InAl3BP5 (R3m)

This crystal was modelled from InAl3BAs5 (R3m; itself made from AlAs by substitution) by replacing As by P.

We optimised the atoms and lattice with plane-wave r2SCAN in VASP, keeping the symmetry. We then ran the hybrid HSE06 (VASP) on the result. For comparison we relaxed it with PBEsol (VASP).

Computing times, on virtual CPUs of a shared Intel Xeon server
Method | k-points | One run
r2SCAN (VASP) | 7×7×7 | 3.1 min on 2 CPUs
PBEsol (VASP) | 7×7×7 | 2.7 min on 1 CPU
B3LYP (VASP) | 4×4×4 | 4.4 min on 12 CPUs
HSE06 (VASP) | 8×8×8 | 32 min on 16 CPUs
One run is the wall time to compute the 10-atom cell from scratch, at fixed geometry with those k-points, plus any analysis of its bands, orbitals and charges, which differs between methods. HSE06 (VASP) takes its exact exchange from every second k-point along each axis.

The formation energy's elemental references include orthorhombic P. Optical values are for the mean permittivity over polarisations, from direct transitions, broadened by 0.1 eV or more, and lack excitons, local fields and phonons. They have a k-mesh of their own (10×10×10), which can leave them a few per cent off. For HSE06 they come from the transitions of r2SCAN, all moved by the difference between the direct gaps, which can jump by a few tenths of an eV where that gap changes its k-point or its bands. The onset of absorption is not the band gap. In tests on known crystals, it was typically 23% too low in PBEsol and 8% too low in r2SCAN, but 9% too high with the hybrid HSE06. In tests on transparent crystals, the index at 589 nm was typically 11% too high in PBEsol and 6% too high in r2SCAN, and 3 or 4% off with the hybrid HSE06.

Band gap (eV): r2SCAN gives 0.52, HSE06 gives 1.08, PBEsol gives 0.24
Formation energy (eV/atom): r2SCAN gives −0.401, PBEsol gives −0.261
Volume per atom (Å³): r2SCAN gives 19.77, PBEsol gives 19.63
Onset of strong absorption (10 per μm), in eV: r2SCAN gives 3.21, HSE06 gives 3.60, PBEsol gives 2.78
Reflectance at 589 nm (%): r2SCAN gives 27.9, HSE06 gives 25.5, PBEsol gives 32.7
Refractive index at 589 nm: r2SCAN gives 3.24, HSE06 gives 3.04, PBEsol gives 3.67

In r2SCAN the gap is direct; the valence edge is mainly P p; the conduction edge is mainly B s and P s. The hybrid B3LYP in the program VASP disagrees on the band gap, giving 1.52 eV.

At 0 K, the machine-learned potential PET-MAD-S 1.6 finds no imaginary vibration in a supercell of 40 atoms.

The crystal is trigonal, R3m (No. 160, hexagonal axes), with a = 3.809 Å, c = 47.206 Å. Its sites are B 3a (0, 0, 0.7972); Al 3a (0, 0, 0.0038), 3a (0, 0, 0.4046), 3a (0, 0, 0.1938); P 3a (0, 0, 0.3546), 3a (0, 0, 0.7556), 3a (0, 0, 0.1437), 3a (0, 0, 0.5443), 3a (0, 0, 0.9544); In 3a (0, 0, 0.5979).